Relaxed structures: GeSi2N4

Biaxial strain was applied to GeSi2N4 in the (100) plane. Positive strain is tensile. Indices refer to the conventional cell of the ordered crystal (Pm). On the hexagonal axes of the simpler crystal in which Si and Ge aren't told apart, (100) is of the type {10-10}. The atoms and the rest of the lattice relaxed, so that the only stress is the imposed one.

GeSi2N4 (Pm), -1.2% biaxial strain in the (100) plane, relaxed in PBE (VASP):
{"group": "Pm", "cell": {"a": 7.719, "b": 2.95, "c": 7.834, "beta": 119.28}, "sites": [["Ge", "1a", 0.8312, 0, 0.2368], ["Ge", "1b", 0.5923, 0.5, 0.8221], ["N", "1a", 0.028, 0, 0.7009], ["N", "1a", 0.3056, 0, 0.3351], ["N", "1a", 0.6587, 0, 0.3342], ["N", "1a", 0.6709, 0, 0.9725], ["N", "1b", 0.3225, 0.5, 0.6616], ["N", "1b", 0.3249, 0.5, 0.029], ["N", "1b", 0.7004, 0.5, 0.6584], ["N", "1b", 0.9852, 0.5, 0.3064], ["Si", "1a", 0.4027, 0, 0.1735], ["Si", "1a", 0.767, 0, 0.5884], ["Si", "1b", 0.1709, 0.5, 0.7698], ["Si", "1b", 0.2397, 0.5, 0.4113]]}

GeSi2N4 (Pm), +1.2% biaxial strain in the (100) plane, relaxed in PBE (VASP):
{"group": "Pm", "cell": {"a": 7.772, "b": 3.021, "c": 7.804, "beta": 118.99}, "sites": [["Ge", "1a", 0.5903, 0, 0.8286], ["Ge", "1b", 0.7696, 0.5, 0.5893], ["N", "1a", 0.3219, 0, 0.6609], ["N", "1a", 0.3314, 0, 0.0332], ["N", "1a", 0.6915, 0, 0.6606], ["N", "1a", 0.9699, 0, 0.299], ["N", "1b", 0.0428, 0.5, 0.7128], ["N", "1b", 0.2981, 0.5, 0.3299], ["N", "1b", 0.663, 0.5, 0.3202], ["N", "1b", 0.6795, 0.5, 0.9791], ["Si", "1a", 0.177, 0, 0.7757], ["Si", "1a", 0.2299, 0, 0.4054], ["Si", "1b", 0.4055, 0.5, 0.174], ["Si", "1b", 0.8296, 0.5, 0.2313]]}

GeSi2N4 (Pm), +2.4% biaxial strain in the (100) plane, relaxed in PBE (VASP):
{"group": "Pm", "cell": {"a": 7.742, "b": 3.057, "c": 7.778, "beta": 117.94}, "sites": [["Ge", "1a", 0.5885, 0, 0.8274], ["Ge", "1b", 0.7698, 0.5, 0.5882], ["N", "1a", 0.3208, 0, 0.6618], ["N", "1a", 0.3331, 0, 0.0355], ["N", "1a", 0.6896, 0, 0.6569], ["N", "1a", 0.9697, 0, 0.2955], ["N", "1b", 0.0431, 0.5, 0.7184], ["N", "1b", 0.2988, 0.5, 0.3321], ["N", "1b", 0.6638, 0.5, 0.3192], ["N", "1b", 0.6793, 0.5, 0.9763], ["Si", "1a", 0.1763, 0, 0.7799], ["Si", "1a", 0.2298, 0, 0.4064], ["Si", "1b", 0.4074, 0.5, 0.1753], ["Si", "1b", 0.83, 0.5, 0.2272]]}

GeSi2N4 (Pm), +2.4% biaxial strain in the (100) plane, other dimensions held, relaxed in PBE (VASP):
{"group": "Pm", "cell": {"a": 7.85, "b": 3.057, "c": 7.88, "beta": 118.85}, "sites": [["Ge", "1a", 0.5905, 0, 0.8269], ["Ge", "1b", 0.7718, 0.5, 0.5898], ["N", "1a", 0.3221, 0, 0.6609], ["N", "1a", 0.3316, 0, 0.0347], ["N", "1a", 0.6947, 0, 0.6616], ["N", "1a", 0.9679, 0, 0.2972], ["N", "1b", 0.0449, 0.5, 0.7141], ["N", "1b", 0.2968, 0.5, 0.3303], ["N", "1b", 0.6627, 0.5, 0.3202], ["N", "1b", 0.6779, 0.5, 0.9774], ["Si", "1a", 0.1787, 0, 0.7774], ["Si", "1a", 0.2277, 0, 0.4051], ["Si", "1b", 0.4053, 0.5, 0.1754], ["Si", "1b", 0.8273, 0.5, 0.2291]]}
